Monoclinic VPt3Te8 from first principles

This crystal was built from TaPt3Se8 (P2/m; itself made from PtSe2 by substitution) by replacing Ta by V, then replacing Se by Te.

PBE+D3(BJ): plane-wave DFT (VASP), gave the structure
r2SCAN: meta-GGA DFT (VASP), at the PBE+D3(BJ) geometry

Computing times, on virtual CPUs of a shared server
Method | k-points | One run
PBE+D3(BJ) (VASP) | 6×9×3 | 5.7 min on 12 CPUs
r2SCAN (VASP) | 6×9×3 | 23 min on 16 CPUs
One run is the wall time to compute the 12-atom cell from scratch, at fixed geometry with those k-points, plus any analysis of its bands, orbitals and charges, which differs between methods.

The density of states is a broadened average over interpolated bands, and can be 20% or more from the value at the Fermi level itself. The spins were started parallel, and another order may lie lower.

Method | Formation energy (eV/atom) | Spin moment per atom (μB) | Volume per atom (Å³) | Density of states within 0.4 eV of E_F (states/eV per atom)
PBE+D3(BJ) | −0.331 | 0.17 | 24.49 | 0.47
r2SCAN | n/a | 0.18 | n/a | 0.34

It has no band gap in PBE+D3(BJ), and the states at the Fermi level are mainly V d and Te p.

{"space_group": "P2/m (No. 10)", "abc_angstrom": [5.286, 3.981, 13.967], "angles": [90, 90.27, 90], "sites": [["Te", "2n", 0.2587, 0.5, 0.6686], ["Te", "2m", 0.2761, 0, 0.4159], ["Te", "2n", 0.2673, 0.5, 0.1657], ["Te", "2m", 0.7394, 0, 0.0835], ["V", "1f", 0, 0.5, 0.5], ["Pt", "2m", 0.007, 0, 0.249], ["Pt", "1b", 0, 0.5, 0]]}